Relaxed structures: In3AlAs3Sb

One point defect at a time was put into In3AlAs3Sb: As-on-Al antisite; Al-on-In antisite (next to 4 As); In-on-Sb antisite. The perfect cell has 32 atoms. Its lattice was held, and the atoms relaxed.

In3AlAs3Sb (Pm), relaxed in r2SCAN:
{"group": "Pm", "cell": {"a": 6.098, "b": 4.315, "c": 8.667, "beta": 90.18}, "sites": [["Al", "1b", 0.2424, 0.5, 0.0134], ["As", "1a", 0.0274, 0, 0.009], ["As", "1a", 0.9913, 0, 0.4923], ["As", "1b", 0.489, 0.5, 0.2375], ["In", "1a", 0.7417, 0, 0.2415], ["In", "1a", 0.7769, 0, 0.7572], ["In", "1b", 0.2417, 0.5, 0.4876], ["Sb", "1b", 0.4897, 0.5, 0.7615]]}

In3AlAs3Sb (Pm), relaxed in PBEsol:
{"group": "Pm", "cell": {"a": 6.08, "b": 4.299, "c": 8.649, "beta": 90.2}, "sites": [["Al", "1b", 0.2418, 0.5, 0.0136], ["As", "1a", 0.0266, 0, 0.0092], ["As", "1a", 0.991, 0, 0.4923], ["As", "1b", 0.4893, 0.5, 0.238], ["In", "1a", 0.7414, 0, 0.2415], ["In", "1a", 0.779, 0, 0.7571], ["In", "1b", 0.242, 0.5, 0.4872], ["Sb", "1b", 0.4889, 0.5, 0.7611]]}

A neutral As-on-Al antisite in In3AlAs3Sb (Pm), 32-atom cell, relaxed in r2SCAN:
32
Lattice="6.0977 -8.6294 0.0099 6.0977 8.6294 0.0099 -6.0837 0 8.6569" pbc="T T T"
As 5.948 -8.367 0.08
Al 4.617 -6.326 0.125
As 5.929 -4.233 0.087
Al 4.575 -2.157 0.127
As 5.929 -0.082 0.087
Al 4.617 2.011 0.125
As 5.948 4.052 0.08
As 4.737 6.472 0.132
As 3.131 -6.459 2.071
As 3.063 -2.157 2.07
As 9.21 -2.157 2.061
In 1.547 0.031 2.094
In 7.683 0.025 2.078
As 3.131 2.144 2.071
In 1.585 4.289 2.068
In 7.645 4.284 2.104
In 4.648 -6.474 4.229
In 4.64 -2.157 4.215
In 4.648 2.16 4.229
As 0.064 -4.301 4.287
As 6.167 -4.311 4.255
As 0.064 -0.013 4.287
As 6.167 -0.003 4.255
In 4.621 6.472 4.261
In 1.378 -4.337 6.588
Sb -3.048 -2.157 6.604
Sb 3.126 -2.157 6.63
In 1.378 0.022 6.588
In 7.442 0.047 6.569
Sb -2.954 2.152 6.586
Sb 3.144 2.163 6.596
In 1.344 4.268 6.559

A neutral As-on-Al antisite in In3AlAs3Sb (Pm), 32-atom cell, relaxed in PBEsol:
32
Lattice="6.0799 -8.5985 0.0106 6.0799 8.5985 0.0106 -6.0651 0 8.6381" pbc="T T T"
As 5.927 -8.366 0.081
Al 4.604 -6.311 0.126
As 5.918 -4.223 0.089
Al 4.562 -2.15 0.125
As 5.918 -0.076 0.089
Al 4.604 2.011 0.126
As 5.927 4.067 0.081
As 4.717 6.449 0.122
As 3.118 -6.436 2.072
As 3.056 -2.15 2.072
As 9.184 -2.15 2.06
In 1.544 0.027 2.091
In 7.661 0.023 2.077
As 3.118 2.137 2.072
In 1.581 4.276 2.066
In 7.624 4.272 2.101
In 4.634 -6.45 4.221
In 4.626 -2.15 4.209
In 4.634 2.15 4.221
As 0.071 4.304 4.24
In 4.609 6.449 4.249
As 0.064 -4.288 4.277
As 0.064 -0.012 4.277
As 6.151 -0.005 4.25
In 1.344 4.255 6.546
In 1.371 -4.323 6.572
Sb -3.033 -2.15 6.584
Sb 3.109 -2.15 6.606
In 1.371 0.023 6.572
In 7.424 0.044 6.557
Sb -2.944 2.146 6.572
Sb 3.136 2.153 6.582

A neutral Al-on-In antisite (next to 4 As) in In3AlAs3Sb (Pm), 32-atom cell, relaxed in r2SCAN:
32
Lattice="6.0977 -8.6294 0.0099 6.0977 8.6294 0.0099 -6.0837 0 8.6569" pbc="T T T"
Al 4.59 -6.497 0.134
As 5.919 -4.33 0.099
Al 4.646 -2.147 0.147
As 12.036 0 0.076
Al 4.646 2.147 0.147
As 5.919 4.33 0.099
Al 4.59 6.497 0.134
As 6.02 0 0.203
In 7.675 -4.279 2.11
As 3.114 -2.174 2.064
As 9.132 -2.038 2.067
In 1.576 0 2.097
Al 7.669 0 2.112
As 9.132 2.038 2.067
As 3.114 2.174 2.064
In 7.675 4.279 2.11
In 4.6 -6.493 4.215
In 4.661 -2.14 4.21
As 6.246 0 4.167
In 4.661 2.14 4.21
In 4.6 6.493 4.215
As 0.046 -4.299 4.265
As 0.062 0 4.285
As 0.046 4.299 4.265
In 7.478 0 6.535
In 1.37 -4.316 6.568
Sb -2.96 -2.154 6.609
Sb 3.134 -2.154 6.585
In 1.374 0 6.599
Sb -2.96 2.154 6.609
Sb 3.134 2.154 6.585
In 1.37 4.316 6.568

A neutral Al-on-In antisite (next to 4 As) in In3AlAs3Sb (Pm), 32-atom cell, relaxed in PBEsol:
32
Lattice="6.0799 -8.5985 0.0106 6.0799 8.5985 0.0106 -6.0651 0 8.6381" pbc="T T T"
Al 4.581 -6.472 0.137
As 5.907 -4.314 0.101
Al 4.637 -2.138 0.148
As 12.007 0 0.078
Al 4.637 2.138 0.148
As 5.907 4.314 0.101
Al 4.581 6.472 0.137
As 6.005 0 0.203
In 7.655 -4.264 2.106
As 3.102 -2.166 2.062
As 9.106 -2.034 2.069
In 1.573 0 2.093
Al 7.649 0 2.109
As 9.106 2.034 2.069
As 3.102 2.166 2.062
In 7.655 4.264 2.106
In 4.586 -6.47 4.203
In 4.645 -2.133 4.198
As 6.225 0 4.163
In 4.645 2.133 4.198
In 4.586 6.47 4.203
As 0.048 -4.283 4.255
As 0.065 0 4.276
As 0.048 4.283 4.255
In 7.443 0 6.521
In 1.353 -4.3 6.553
Sb -2.946 -2.147 6.591
Sb 3.131 -2.147 6.569
In 1.358 0 6.585
Sb -2.946 2.147 6.591
Sb 3.131 2.147 6.569
In 1.353 4.3 6.553

A neutral In-on-Sb antisite in In3AlAs3Sb (Pm), 32-atom cell, relaxed in r2SCAN:
32
Lattice="6.0977 -8.6294 0.0099 6.0977 8.6294 0.0099 -6.0837 0 8.6569" pbc="T T T"
Al 4.618 -6.428 0.112
As 6.007 -4.343 0.109
As 6.007 0.028 0.109
As 11.96 -0.006 0.112
Al 4.618 2.114 0.112
As 5.862 4.321 0.102
Al 4.553 6.472 0.148
Al 4.725 -2.157 0.191
As 3.098 -2.157 2.023
As 3.156 -6.471 2.073
As 9.199 -2.157 2.096
In 1.595 0.023 2.055
In 7.703 0.018 2.141
As 3.156 2.156 2.073
In 1.606 4.297 2.131
In 7.693 4.291 2.065
As 0.128 -4.319 4.236
In 4.537 -2.157 4.201
As 0.128 0.004 4.236
In 4.662 6.472 4.217
As 6.083 -4.301 4.251
As 6.083 -0.013 4.251
In -1.458 2.103 4.251
In 4.64 2.212 4.261
In 1.179 4.657 6.55
In 1.41 -4.43 6.552
In -2.667 -2.157 6.618
Sb 3.096 -2.157 6.608
In 7.277 -0.343 6.56
In 1.41 0.115 6.552
Sb -3.021 1.865 6.598
Sb 3.076 2.449 6.607

A neutral In-on-Sb antisite in In3AlAs3Sb (Pm), 32-atom cell, relaxed in PBEsol:
32
Lattice="6.0799 -8.5985 0.0106 6.0799 8.5985 0.0106 -6.0651 0 8.6381" pbc="T T T"
Al 4.6 -6.404 0.104
As 5.996 -4.326 0.102
As 5.996 0.026 0.102
As 11.925 -0.004 0.112
Al 4.6 2.104 0.104
As 5.845 4.303 0.101
Al 4.739 -2.15 0.2
Al 4.543 6.449 0.157
As 3.077 -2.15 2.002
In 1.587 0.028 2.042
As 3.148 -6.448 2.076
As 9.164 -2.15 2.114
In 7.678 0.022 2.144
As 3.148 2.148 2.076
In 1.598 4.277 2.134
In 7.667 4.271 2.053
As 0.129 -4.306 4.23
As 6.062 -4.287 4.244
In -1.403 -2.15 4.193
In 4.525 -2.15 4.181
As 0.129 0.007 4.23
As 6.062 -0.012 4.244
In -1.461 2.096 4.253
In 4.619 2.203 4.264
In 1.412 -4.41 6.535
In 7.258 -0.353 6.548
In 1.412 0.111 6.535
In 1.179 4.652 6.538
In -2.662 -2.15 6.601
Sb 3.096 -2.15 6.591
Sb -3.026 1.855 6.583
Sb 3.054 2.445 6.593
